Relaxed structures from a DFT study of interstitial Co in BN (F-43m)

They can include metastable forms and reference structures, such as a clean host or a free molecule. Learned potentials proposed many of the starting structures, and made any amorphous part.

A periodic cell (B140CoN140, charge +2, net moment 1 μB), relaxed in r2SCAN:
281
Lattice="0 -10.829 -7.2194 10.829 7.2194 0 7.2194 0 10.829" pbc="T T T"
B 10.816 -3.593 -7.203
N 0.895 -9.921 -6.31
N 2.703 -8.126 -6.32
N 9.921 -4.506 -6.31
B 3.608 -9.015 -5.402
B 1.791 -7.241 -5.429
B 5.421 -7.227 -5.414
B 7.225 -5.413 -5.413
B 9.018 -3.604 -5.407
B 10.818 -1.804 -5.41
N 4.564 -4.572 -4.569
N 2.704 -9.92 -4.504
N 0.893 -8.127 -4.512
N 4.514 -8.12 -4.507
N 2.697 -6.347 -4.536
N 6.326 -6.324 -4.51
N 8.116 -4.509 -4.507
N 6.309 -2.706 -4.508
N 9.919 -2.706 -4.508
B 3.506 -3.921 -3.916
B 1.798 -9.026 -3.605
B 3.611 -7.237 -3.61
B 7.226 -7.222 -3.605
B 1.757 -5.484 -3.644
B 5.442 -5.447 -3.601
B 9.021 -5.41 -3.601
B 7.218 -3.607 -3.604
B 10.823 -3.606 -3.601
B 9.018 -1.807 -3.607
B 10.81 -0.017 -3.613
N 2.724 -4.648 -2.774
N 2.703 -8.122 -2.705
N 6.322 -8.124 -2.704
N 4.525 -6.336 -2.708
N 8.119 -6.314 -2.703
N 6.308 -4.508 -2.703
N 9.923 -4.509 -2.702
Co 2.791 -2.75 -2.747
N 8.115 -2.705 -2.701
N 11.728 -2.705 -2.703
N 6.332 -0.878 -2.699
N 9.917 -0.907 -2.704
N 8.126 0.91 -2.705
N 11.712 0.884 -2.71
N 4.613 -2.576 -2.578
B 3.607 -9.026 -1.801
B 5.423 -7.232 -1.799
B 9.025 -7.213 -1.803
B 3.634 -5.46 -1.802
B 7.221 -5.415 -1.797
B 10.828 -5.411 -1.801
B 5.437 -3.611 -1.77
B 9.023 -3.61 -1.799
B 12.631 -3.609 -1.801
B 7.23 -1.798 -1.794
B 10.825 -1.809 -1.801
B 5.453 0.048 -1.798
B 9.02 -0.003 -1.802
B 12.628 -0.013 -1.801
B 7.23 1.819 -1.804
B 10.801 1.776 -1.809
B 3.792 -1.657 -1.672
B 1.675 -3.657 -1.625
N 4.509 -8.121 -0.9
N 8.121 -8.118 -0.902
N 2.705 -6.322 -0.899
N 6.314 -6.317 -0.9
N 9.927 -6.315 -0.9
N 4.503 -4.51 -0.903
N 8.119 -4.511 -0.897
N 11.731 -4.511 -0.901
N 6.331 -2.7 -0.877
N 9.924 -2.707 -0.898
N 13.535 -2.707 -0.901
N 0.902 -0.89 -0.891
N 8.124 -0.899 -0.895
N 11.729 -0.904 -0.899
N 6.334 0.923 -0.894
N 9.92 0.897 -0.898
N 8.129 2.716 -0.9
N 11.691 2.668 -0.86
N 9.925 4.519 -0.893
N 2.694 -2.716 -0.802
N 4.558 -0.816 -0.817
B 5.406 -9.017 0.003
B 3.61 -7.227 0.007
B 7.217 -7.218 0.002
B 5.417 -5.422 0.007
B 9.024 -5.415 0.001
B 12.634 -5.413 -0.002
B 3.625 -3.631 0.045
B 7.23 -3.612 0.015
B 10.829 -3.611 0
B 14.437 -3.608 0
B 5.45 -1.797 0.048
B 9.028 -1.806 0.006
B 12.633 -1.808 0.002
B 3.608 0.049 0.049
B 7.23 0.007 0.009
B 10.828 -0.007 0.005
B 5.42 1.818 0.007
B 9.021 1.807 0.006
B 12.641 1.775 0.033
B 7.222 3.616 0.002
B 10.796 3.619 0.042
B 9.015 5.426 0.011
B 1.786 -1.772 0.05
N 6.311 -8.118 0.904
N 4.508 -6.317 0.905
N 8.118 -6.318 0.901
N 11.733 -6.317 0.9
N 2.705 -4.521 0.919
N 6.313 -4.513 0.904
N 9.926 -4.514 0.903
N 13.538 -4.512 0.901
N 4.518 -2.704 0.916
N 8.126 -2.707 0.911
N 11.731 -2.709 0.903
N 15.34 -2.704 0.903
N 2.706 -0.885 0.922
N 6.331 -0.894 0.924
N 9.928 -0.903 0.907
N 13.535 -0.904 0.904
N 4.515 0.925 0.926
N 8.126 0.906 0.908
N 11.731 0.896 0.913
N 6.323 2.711 0.906
N 9.919 2.71 0.916
N 8.123 4.516 0.906
N 11.721 4.519 0.92
B 7.207 -9.011 1.81
B 5.41 -7.219 1.807
B 9.019 -7.221 1.8
B 7.215 -5.42 1.802
B 10.829 -5.419 1.797
B 5.417 -3.613 1.814
B 9.026 -3.615 1.803
B 12.636 -3.61 1.799
B 16.233 -3.598 1.811
B 3.609 -1.799 1.821
B 7.229 -1.804 1.815
B 10.832 -1.807 1.803
B 14.438 -1.804 1.804
B 1.796 0.012 1.823
B 5.418 0.009 1.821
B 9.029 0.002 1.808
B 12.636 -0.006 1.811
B 7.223 1.808 1.81
B 10.83 1.806 1.815
B 14.439 1.797 1.819
B 9.019 3.616 1.817
B 12.631 3.611 1.823
B 10.818 5.425 1.823
N 6.311 -9.922 2.711
N 8.115 -8.12 2.708
N 6.311 -6.318 2.706
N 9.924 -6.327 2.697
N 4.51 -4.513 2.71
N 8.116 -4.518 2.701
N 11.734 -4.518 2.701
N 15.343 -4.508 2.707
N 6.315 -2.707 2.707
N 9.928 -2.711 2.707
N 13.54 -2.708 2.703
N 4.511 -0.897 2.712
N 8.127 -0.901 2.712
N 11.733 -0.905 2.708
N 15.337 -0.902 2.708
N 6.321 0.906 2.714
N 9.93 0.904 2.71
N 13.535 0.9 2.713
N 8.124 2.71 2.712
N 11.73 2.71 2.713
N 9.922 4.518 2.715
N 13.535 4.516 2.712
N 11.726 6.323 2.716
B 9.014 -9.015 3.617
B 7.208 -7.223 3.606
B 10.826 -7.233 3.594
B 5.408 -5.419 3.608
B 9.012 -5.435 3.585
B 12.64 -5.417 3.597
B 7.206 -3.618 3.595
B 10.834 -3.619 3.588
B 14.443 -3.607 3.605
B 5.408 -1.804 3.608
B 9.026 -1.806 3.6
B 12.645 -1.805 3.597
B 16.237 -1.8 3.613
B 3.606 0.004 3.616
B 7.222 0.003 3.608
B 10.836 0.004 3.604
B 14.438 0 3.611
B 5.417 1.804 3.616
B 9.029 1.813 3.607
B 12.636 1.807 3.613
B 10.828 3.617 3.615
B 14.437 3.61 3.613
B 12.631 5.42 3.617
N 8.112 -6.326 4.504
N 11.735 -6.337 4.492
N 6.31 -4.516 4.508
N 9.918 -4.541 4.481
N 13.545 -4.513 4.503
N 4.511 -2.705 4.512
N 8.107 -2.713 4.495
N 11.746 -2.714 4.493
N 15.337 -2.705 4.514
N 6.311 -0.9 4.507
N 9.931 -0.904 4.508
N 13.535 -0.903 4.512
N 17.139 -0.903 4.513
N 4.511 0.905 4.515
N 8.126 0.91 4.507
N 11.733 0.905 4.512
N 15.337 0.902 4.512
N 9.927 2.714 4.512
N 13.536 2.71 4.513
N 11.731 4.517 4.515
N 13.536 6.32 4.515
B 10.814 -5.483 5.348
B 8.979 -3.649 5.347
B 7.2 -5.432 5.398
B 5.405 -3.614 5.407
B 12.662 -3.605 5.383
B 7.193 -1.811 5.386
B 10.858 -1.806 5.37
B 14.439 -1.801 5.414
B 5.407 0.003 5.414
B 9.036 0.03 5.385
B 12.64 0.007 5.407
B 16.236 -0.003 5.412
B 7.221 1.811 5.415
B 10.835 1.82 5.406
B 14.438 1.807 5.411
B 12.635 3.616 5.414
B 14.436 5.417 5.415
N 9.947 -2.777 6.185
N 8.109 -4.526 6.304
N 6.317 -2.707 6.313
N 8.085 -0.862 6.278
N 11.726 -0.904 6.318
N 15.337 -0.901 6.319
N 6.308 0.913 6.317
N 9.929 0.918 6.306
N 13.537 0.906 6.316
N 17.138 0.898 6.314
N 11.734 2.713 6.315
N 15.341 2.709 6.316
N 13.538 4.515 6.317
N 15.343 6.319 6.318
B 7.196 -3.632 7.196
B 12.658 -1.772 7.217
B 8.896 -1.628 7.173
B 7.187 0.04 7.226
B 10.849 0.046 7.196
B 14.449 0.013 7.218
B 9.023 1.82 7.217
B 12.644 1.82 7.215
B 16.237 1.802 7.214
B 10.831 3.614 7.217
B 14.439 3.615 7.216
B 16.236 5.418 7.219
N 8.085 -2.697 8.131
N 6.315 -0.893 8.125
N 9.92 -0.8 8.114
N 8.112 0.917 8.125
N 11.743 0.916 8.122
N 9.926 2.708 8.12
N 13.543 2.714 8.121
N 17.147 2.707 8.122
N 15.346 4.516 8.121
B 10.832 1.817 9.023
B 12.637 3.614 9.02
B 16.239 3.616 9.026
B 14.439 5.419 9.022
B 7.188 -1.765 9.063
B 9.006 0.05 9.054
N 9.925 0.919 9.94
N 11.735 2.706 9.923
N 13.541 4.513 9.923

A periodic cell (B64CoN64, charge -1), relaxed in r2SCAN with forces of up to 0.29 eV/Å left:
129
Lattice="-7.2194 0 7.2194 0 7.2194 7.2194 -7.2194 7.2194 0" pbc="T T T"
B -0.047 0.049 0.046
B -1.805 1.805 0
B -3.563 3.564 0.046
B -5.421 5.424 0.09
B -3.613 1.806 1.807
B -5.413 3.603 1.809
B -1.804 3.613 1.808
B -7.228 5.417 1.811
B -9.025 7.218 1.808
N -2.707 2.708 2.708
N -4.511 4.513 2.707
N -6.318 6.32 2.708
N -8.122 8.123 2.708
B -3.573 0.038 3.572
B -7.22 3.61 3.609
B -3.608 3.609 3.609
B -0.039 3.572 3.57
B -5.415 5.416 3.609
B -7.222 7.222 3.61
B -9.024 9.025 3.615
N -4.511 2.71 4.51
N -6.317 4.513 4.512
N -2.708 4.512 4.51
N -8.121 6.318 4.511
N -4.513 6.318 4.511
N -9.906 8.143 4.506
N -6.318 8.122 4.51
N -8.142 9.907 4.506
B -5.416 0.088 5.413
B -5.414 3.609 5.416
B -10.743 5.399 5.429
B -7.222 5.416 5.416
B -3.607 5.416 5.415
B -0.086 5.425 5.423
B -9.022 7.228 5.415
B -5.414 7.223 5.415
B -10.82 9.028 5.414
B -7.227 9.022 5.414
B -5.407 10.743 5.415
B -9.026 10.823 5.414
N -6.318 2.71 6.317
N -8.12 4.511 6.317
N -4.512 4.514 6.315
N -9.906 6.325 6.325
N -6.316 6.318 6.315
N -2.709 6.319 6.317
N -11.723 8.144 6.324
N -8.121 8.122 6.317
N -4.511 8.122 6.317
N -9.927 9.93 6.317
N -6.324 9.908 6.323
N -8.141 11.725 6.325
B -7.221 3.609 7.223
B -9.02 5.414 7.23
B -5.414 5.415 7.223
B -10.832 7.217 7.216
B -7.22 7.222 7.22
B -3.608 7.222 7.223
B -12.635 9.029 7.229
B -9.025 9.026 7.22
B -5.414 9.022 7.228
B -10.828 10.829 7.221
B -7.215 10.834 7.217
B -9.028 12.636 7.229
N -8.122 2.708 8.122
N -9.903 4.506 8.144
N -6.317 4.512 8.12
N -11.723 6.328 8.143
N -8.121 6.32 8.119
N -4.511 6.319 8.12
N -13.543 8.146 8.143
N -9.926 8.123 8.121
N -6.319 8.122 8.119
N -2.708 8.123 8.123
N -11.729 9.929 8.119
N -8.123 9.927 8.121
N -4.506 9.906 8.143
N -9.927 11.731 8.119
N -6.325 11.725 8.143
N -8.145 13.544 8.145
B -10.82 5.414 9.029
B -7.229 5.415 9.021
B -12.635 7.23 9.029
B -9.025 7.221 9.024
B -5.414 7.23 9.022
B -14.436 9.025 9.026
B -10.828 9.024 9.024
B -7.22 9.026 9.024
B -12.634 10.821 9.022
B -9.024 10.829 9.024
B -10.82 12.635 9.022
N -8.144 4.508 9.904
N -9.928 6.32 9.927
N -6.328 6.327 9.903
N -11.729 8.121 9.927
N -8.123 8.124 9.924
N -4.507 8.145 9.903
N -13.542 9.905 9.903
N -9.925 9.926 9.923
N -6.319 9.929 9.926
N -11.722 11.723 9.904
N -8.121 11.731 9.927
N -9.906 13.543 9.905
B -5.418 5.414 10.745
B -9.028 5.415 10.822
B -10.827 7.221 10.829
B -7.217 7.219 10.831
B -12.634 9.021 10.82
B -9.024 9.025 10.827
B -5.413 9.029 10.821
B -10.831 10.832 10.831
B -9.022 12.636 10.821
N -13.649 11.612 11.589
N -11.623 13.661 11.595
N -8.143 6.329 11.721
N -9.926 8.122 11.729
N -6.328 8.146 11.72
N -11.72 9.904 11.719
N -8.121 9.928 11.728
N -9.904 11.722 11.721
B -9.029 7.229 12.636
B -10.819 9.021 12.635
B -7.228 9.03 12.636
B -9.02 10.82 12.636
Co -12.636 12.632 12.659
N -8.146 8.147 13.541
N -9.901 9.902 13.542
N -11.586 11.594 13.649
N -13.673 13.676 13.657

A periodic cell (B64CoN64, charge +1, net moment 2 μB), relaxed in r2SCAN with forces of up to 0.11 eV/Å left:
129
Lattice="-7.2194 0 7.2194 0 7.2194 7.2194 -7.2194 7.2194 0" pbc="T T T"
B -1.81 1.81 -0.001
N -2.721 2.721 2.601
N -8.052 8.074 2.637
N -4.549 4.552 2.676
N -6.31 6.313 2.704
B -3.663 3.742 3.491
B -8.909 8.828 3.5
B -7.229 3.614 3.614
B -5.433 5.435 3.62
B -7.188 7.191 3.613
B -5.414 9.029 3.616
N -9.814 7.961 4.399
Co -2.743 2.601 4.542
N -6.334 4.529 4.518
N -2.705 4.603 4.506
N -8.099 6.297 4.51
N -4.521 6.328 4.516
N -6.311 8.118 4.514
N -8.019 9.936 4.523
N -4.657 2.719 4.567
B -7.235 1.811 5.423
B -9.03 3.618 5.419
B -5.476 3.653 5.445
B -10.831 5.42 5.416
B -7.224 5.42 5.42
B -3.629 5.45 5.433
B -9.006 7.191 5.405
B -5.418 7.227 5.424
B -7.192 9.019 5.434
B -3.614 9.03 5.419
B -8.91 10.959 5.471
B -3.875 1.894 5.678
N -6.345 2.721 6.34
N -8.129 4.522 6.321
N -4.527 4.532 6.33
N -9.929 6.323 6.317
N -6.325 6.329 6.322
N -2.713 6.328 6.324
N -8.133 8.133 6.315
N -4.515 8.127 6.319
N -6.31 9.931 6.327
N -11.785 8.085 6.37
N -8.093 11.77 6.351
N -9.982 9.94 6.46
B -10.833 3.617 7.216
B -7.235 3.625 7.23
B -12.633 5.415 7.218
B -9.027 5.426 7.218
B -5.428 5.436 7.234
B -1.815 5.434 7.238
B -10.823 7.208 7.24
B -7.226 7.229 7.226
B -3.618 7.226 7.223
B -5.417 9.028 7.223
B -7.205 10.825 7.238
B -5.462 1.821 7.267
B -3.64 3.654 7.281
B -9.031 9.015 7.257
N -8.121 2.714 8.117
N -9.929 4.528 8.113
N -6.326 4.525 8.129
N -11.733 6.32 8.121
N -8.127 6.328 8.124
N -4.519 6.329 8.128
N -13.54 8.124 8.124
N -9.934 8.119 8.137
N -6.322 8.13 8.126
N -2.71 8.118 8.114
N -11.756 9.941 8.148
N -8.123 9.931 8.129
N -4.524 9.932 8.113
N -9.934 11.749 8.137
N -6.318 11.733 8.121
N -8.12 13.533 8.113
B -7.199 1.813 9.004
B -9.014 3.626 8.998
B -5.425 3.625 9.04
B -10.825 5.441 9.005
B -7.221 5.429 9.026
B -3.615 5.42 9.03
B -12.631 7.223 9.029
B -9.025 7.228 9.03
B -5.42 7.229 9.031
B -1.807 7.192 8.994
B -10.837 9.031 9.04
B -7.224 9.027 9.03
B -3.628 9.02 8.997
B -9.029 10.833 9.034
B -5.434 10.825 9.01
B -7.22 12.63 9.025
N -8.124 4.52 9.927
N -9.929 6.33 9.923
N -6.32 6.328 9.93
N -11.736 8.126 9.931
N -8.127 8.129 9.93
N -4.511 8.134 9.936
N -13.534 9.933 9.924
N -9.932 9.932 9.93
N -6.325 9.932 9.927
N -11.737 11.741 9.932
N -8.121 11.731 9.925
N -9.926 13.517 9.903
B -7.194 3.626 10.819
B -5.413 5.426 10.833
B -9.009 5.453 10.814
B -10.832 7.23 10.834
B -7.225 7.227 10.831
B -9.029 9.031 10.834
B -5.453 9.015 10.836
B -10.833 10.837 10.835
B -9.022 12.627 10.827
B -10.819 14.411 10.811
N -8.12 6.33 11.732
N -9.931 8.127 11.734
N -6.334 8.119 11.737
N -11.734 9.932 11.734
N -8.127 9.933 11.735
N -13.53 11.746 11.732
N -9.929 11.738 11.732
N -11.733 13.543 11.733
B -7.201 5.439 12.631
B -9.029 7.23 12.637
B -5.435 7.208 12.629
B -12.63 10.835 12.637
N -8.128 8.126 13.539
N -9.931 9.933 13.538
N -11.733 11.738 13.536
N -13.538 13.54 13.536
B -7.224 7.223 14.435

A periodic cell (B64CoN64, charge +3), relaxed in HSE06:
129
Lattice="-7.2194 0 7.2194 0 7.2194 7.2194 -7.2194 7.2194 0" pbc="T T T"
B -3.648 1.86 1.803
B -5.415 3.635 1.807
B -7.177 5.394 1.839
B -8.783 7.226 2.072
N -2.713 2.727 2.695
N -4.513 4.534 2.699
N -6.312 6.336 2.709
N -8.058 8.211 2.745
B -3.615 0.058 3.633
B -5.42 1.831 3.606
B -1.818 1.858 3.632
B -7.208 3.618 3.613
B -3.62 3.632 3.6
B -8.994 5.406 3.642
B -5.41 5.425 3.603
B -7.177 7.232 3.65
N -4.515 2.727 4.501
N -6.318 4.531 4.503
N -2.714 4.539 4.507
N -8.109 6.339 4.52
N -4.518 6.341 4.499
N -6.317 8.146 4.511
N -9.925 8.159 4.518
N -8.129 9.957 4.511
B -5.412 0.03 5.407
B -7.204 1.84 5.394
B -3.619 1.826 5.41
B -9.015 3.642 5.403
B -5.427 3.62 5.392
B -1.822 3.615 5.39
B -10.829 5.443 5.414
B -7.218 5.427 5.416
B -3.646 5.422 5.376
B -9.025 7.245 5.426
B -5.439 7.232 5.383
B -7.229 9.048 5.419
N -4.577 8.191 6.249
N -6.318 2.729 6.304
N -8.124 4.534 6.307
N -4.523 4.531 6.299
N -9.928 6.34 6.309
N -6.318 6.339 6.309
N -2.719 6.378 6.264
N -11.734 8.143 6.307
N -8.122 8.146 6.316
N -9.932 9.949 6.309
N -6.325 9.954 6.315
N -8.097 11.727 6.282
B -3.543 7.551 6.926
B -8.9 12.554 7.117
B -7.189 0.055 7.192
B -5.418 1.819 7.2
B -8.985 1.874 7.178
B -7.23 3.63 7.201
B -3.654 3.587 7.166
B -10.833 3.65 7.212
B -12.628 5.442 7.217
B -9.027 5.439 7.214
B -5.461 5.403 7.178
B -10.829 7.241 7.213
B -7.227 7.239 7.22
B -9.029 9.038 7.219
B -5.444 9.074 7.226
B -7.202 10.83 7.228
N -2.786 8.23 8.021
N -8.123 2.731 8.113
N -9.929 4.536 8.113
N -6.338 4.516 8.113
N -11.733 6.34 8.114
N -8.125 6.338 8.115
N -13.536 8.146 8.114
N -9.93 8.145 8.115
N -6.313 8.138 8.117
N -11.745 9.939 8.109
N -8.126 9.951 8.119
N -4.527 9.964 8.111
N -9.963 11.708 8.121
N -6.318 11.752 8.118
N -8.086 13.557 8.137
N -4.611 6.215 8.217
Co -2.782 6.383 8.165
B -7.197 1.851 9.01
B -9.033 3.639 9.017
B -5.469 3.58 9.009
B -3.917 5.155 8.978
B -10.829 5.438 9.017
B -7.24 5.435 9.021
B -12.625 7.238 9.016
B -9.027 7.241 9.016
B -10.831 9.034 9.016
B -7.219 9.041 9.027
B -5.449 7.241 9.056
B -9.008 10.819 9.053
N -8.13 4.534 9.922
N -9.929 6.341 9.919
N -6.335 6.333 9.937
N -11.735 8.144 9.919
N -8.122 8.144 9.918
N -4.51 8.139 9.913
N -13.546 9.945 9.922
N -9.929 9.945 9.922
N -6.316 9.947 9.918
N -8.119 11.746 9.925
N -11.783 11.683 9.994
N -9.823 13.655 10.005
B -7.232 3.639 10.826
B -9.032 5.44 10.815
B -10.829 7.241 10.81
B -7.223 7.25 10.822
B -12.634 9.043 10.821
B -9.013 9.049 10.814
B -10.821 10.824 10.85
B -5.446 5.446 10.856
N -8.123 6.343 11.723
N -6.315 8.145 11.72
N -9.923 8.156 11.713
N -8.118 9.95 11.721
N -11.736 9.952 11.724
N -13.546 11.757 11.733
N -9.927 11.755 11.721
N -11.729 13.561 11.719
B -7.201 5.45 12.611
B -8.977 7.286 12.579
B -10.817 9.099 12.578
B -12.637 10.86 12.637
N -8.112 8.154 13.521
N -9.924 9.966 13.514
N -11.735 11.76 13.528
N -13.54 13.563 13.53

A periodic cell (B64CoN64, charge +2, net moment 1 μB), relaxed in HSE06:
129
Lattice="-7.2194 0 7.2194 0 7.2194 7.2194 -7.2194 7.2194 0" pbc="T T T"
B -3.598 3.585 0.034
B -5.438 5.435 0.037
B -3.609 1.805 1.805
B -0.023 1.789 1.789
B -5.421 3.608 1.815
B -1.809 3.6 1.805
B -3.615 5.408 1.811
B -5.434 7.202 1.798
N -2.71 2.706 2.704
N -4.518 4.509 2.705
N -6.329 6.309 2.704
N -8.133 8.115 2.7
B -3.597 0.037 3.585
B -5.421 1.815 3.609
B -1.808 1.806 3.6
B -3.615 3.608 3.608
B -0.021 3.584 3.585
B -9.016 5.44 3.607
B -5.423 5.408 3.608
B -1.812 5.407 3.61
B -7.23 7.211 3.602
B -3.614 7.197 3.604
B -5.462 8.956 3.573
N -4.518 2.707 4.508
N -6.327 4.51 4.509
N -2.709 4.508 4.507
N -8.119 6.33 4.513
N -4.518 6.31 4.506
N -9.923 8.13 4.508
N -6.333 8.105 4.505
N -8.12 9.924 4.506
B -5.438 0.04 5.436
B -3.614 1.812 5.409
B -9.017 3.609 5.44
B -5.423 3.608 5.409
B -1.811 3.61 5.408
B -7.218 5.415 5.415
B -3.615 5.409 5.409
B -0.027 5.443 5.443
B -5.418 7.206 5.411
B -1.809 7.21 5.417
B -9.001 7.253 5.414
B -7.239 9.004 5.405
B -3.591 8.977 5.411
B -10.661 5.554 5.539
B -5.542 10.777 5.585
N -6.329 2.706 6.309
N -8.119 4.515 6.329
N -4.518 4.507 6.309
N -6.32 6.315 6.314
N -2.712 6.311 6.31
N -11.738 8.128 6.317
N -8.118 8.128 6.316
N -4.516 8.112 6.312
N -9.927 9.925 6.308
N -8.123 11.731 6.314
N -9.887 6.391 6.389
N -6.355 9.887 6.351
B -5.434 1.798 7.204
B -7.23 3.603 7.212
B -3.614 3.604 7.199
B -5.418 5.41 7.207
B -1.809 5.416 7.211
B -10.84 7.245 7.245
B -7.215 7.217 7.217
B -3.61 7.212 7.214
B -0.017 7.224 7.224
B -9.027 9.029 7.213
B -5.406 9 7.24
B -1.812 9.015 7.218
B -7.247 10.835 7.246
B -9.001 5.413 7.252
N -8.133 2.701 8.114
N -9.924 4.509 8.127
N -6.332 4.506 8.106
N -11.738 6.317 8.124
N -8.118 6.317 8.127
N -4.515 6.312 8.113
N -13.549 8.115 8.114
N -9.928 8.119 8.118
N -6.316 8.12 8.119
N -2.716 8.118 8.116
N -11.745 9.904 8.092
N -8.125 9.927 8.12
N -4.516 9.918 8.128
N -9.92 11.725 8.099
N -6.332 11.731 8.13
N -8.132 13.533 8.117
B -5.462 3.573 8.96
B -7.239 5.404 9.005
B -3.59 5.41 8.98
B -9.027 7.213 9.029
B -5.405 7.239 9.001
B -1.812 7.218 9.015
B -10.851 8.968 8.969
B -7.218 9.026 9.027
B -9.012 10.835 8.999
B -7.235 12.635 9.03
N -11.718 11.664 9.799
N -8.121 4.507 9.923
N -9.927 6.309 9.923
N -6.353 6.352 9.888
N -11.745 8.091 9.902
N -8.124 8.121 9.925
N -4.516 8.13 9.916
N -13.551 9.91 9.909
N -9.884 9.87 9.87
N -6.326 9.928 9.926
N -8.14 11.73 9.929
N -9.941 13.531 9.921
B -10.942 10.518 10.523
B -5.542 5.584 10.78
B -7.247 7.246 10.837
B -9.011 8.998 10.837
B -7.229 10.831 10.831
N -8.123 6.315 11.729
N -9.919 8.099 11.724
N -6.332 8.133 11.73
N -11.72 9.793 11.663
N -8.14 9.931 11.729
N -13.565 11.735 11.734
Co -11.655 11.685 11.686
N -11.742 13.627 11.721
N -9.849 11.851 11.846
B -7.235 9.031 12.636
N -8.132 8.119 13.531
N -9.941 9.923 13.527
N -13.541 13.541 13.539
N -11.746 11.717 13.621

A periodic cell (B64CoN64, charge +1, net moment 2 μB), relaxed in HSE06:
129
Lattice="-7.2194 0 7.2194 0 7.2194 7.2194 -7.2194 7.2194 0" pbc="T T T"
B -3.59 3.621 0.029
B -0.014 1.792 1.785
B -1.81 3.606 1.801
B -3.607 5.418 1.813
B -5.42 7.215 1.8
N -2.714 2.703 2.697
N -4.515 4.51 2.7
N -6.322 6.31 2.697
N -8.13 8.114 2.694
B -3.6 0.026 3.595
B -1.821 1.795 3.596
B -3.615 3.606 3.602
B -0.061 3.581 3.567
B -8.999 5.424 3.595
B -5.419 5.41 3.603
B -1.814 5.411 3.606
B -7.23 7.204 3.596
B -3.614 7.21 3.606
B -5.444 8.963 3.567
N -4.516 2.705 4.505
N -6.32 4.509 4.505
N -2.713 4.507 4.505
N -8.12 6.318 4.505
N -4.517 6.312 4.505
N -9.926 8.125 4.505
N -6.341 8.095 4.497
N -8.15 9.903 4.497
B -5.677 10.568 5.323
B -5.433 0.028 5.42
B -3.615 1.807 5.41
B -8.997 3.592 5.42
B -5.419 3.606 5.409
B -1.82 3.603 5.409
B -7.218 5.41 5.41
B -3.614 5.41 5.409
B -0.038 5.408 5.424
B -9.005 7.239 5.408
B -5.422 7.205 5.409
B -1.81 7.214 5.413
B -7.266 8.979 5.4
B -3.616 8.987 5.424
B -10.716 5.524 5.607
N -6.32 2.704 6.311
N -8.116 4.51 6.32
N -4.516 4.509 6.31
N -6.321 6.312 6.312
N -2.712 6.313 6.309
N -11.735 8.129 6.32
N -8.126 8.119 6.314
N -4.519 8.106 6.319
N -9.932 9.923 6.312
N -8.139 11.725 6.319
N -9.859 6.385 6.363
N -6.371 9.874 6.35
B -5.423 1.802 7.213
B -7.223 3.602 7.213
B -3.615 3.607 7.21
B -12.623 5.434 7.248
B -8.994 5.413 7.247
B -5.418 5.41 7.209
B -1.811 5.414 7.213
B -10.831 7.25 7.247
B -7.216 7.216 7.216
B -3.611 7.214 7.213
B -0.006 7.214 7.211
B -9.029 9.028 7.216
B -5.409 9.005 7.231
B -1.811 9.019 7.211
B -7.24 10.835 7.231
N -8.129 2.702 8.11
N -9.904 4.514 8.141
N -6.325 4.508 8.111
N -11.73 6.34 8.141
N -8.115 6.319 8.124
N -4.514 6.319 8.108
N -13.543 8.115 8.11
N -9.925 8.13 8.124
N -6.318 8.121 8.117
N -2.713 8.119 8.111
N -11.737 9.92 8.111
N -8.123 9.926 8.117
N -4.515 9.926 8.115
N -9.925 11.73 8.108
N -6.318 11.729 8.115
N -8.125 13.532 8.111
B -5.433 3.592 8.991
B -7.237 5.406 9.005
B -3.595 5.43 8.988
B -9.025 7.219 9.029
B -5.411 7.239 9
B -1.806 7.219 9.011
B -10.838 9.007 9.005
B -7.218 9.026 9.024
B -3.612 9.027 9.014
B -9.006 10.833 9
B -5.416 10.828 9.019
B -7.218 12.632 9.014
N -11.729 11.735 9.841
N -8.138 4.506 9.909
N -9.926 6.318 9.927
N -6.353 6.347 9.886
N -11.738 8.106 9.909
N -8.123 8.121 9.924
N -4.515 8.13 9.911
N -13.551 9.913 9.906
N -9.897 9.892 9.887
N -6.319 9.926 9.919
N -8.115 11.73 9.911
N -9.929 13.535 9.918
B -5.469 5.532 10.701
B -10.717 10.771 10.704
B -7.238 7.234 10.834
B -9.01 9.006 10.834
B -5.418 9.029 10.823
B -7.216 10.826 10.824
N -8.131 6.316 11.726
N -9.928 8.113 11.726
N -6.329 8.13 11.726
N -11.784 9.786 11.716
N -8.115 9.916 11.726
N -13.678 11.677 11.718
N -9.829 11.719 11.721
N -11.745 13.637 11.718
Co -11.769 11.697 11.835
B -7.222 9.022 12.632
N -8.127 8.117 13.527
N -9.937 9.928 13.524
N -13.536 13.526 13.523
N -11.623 11.841 13.691
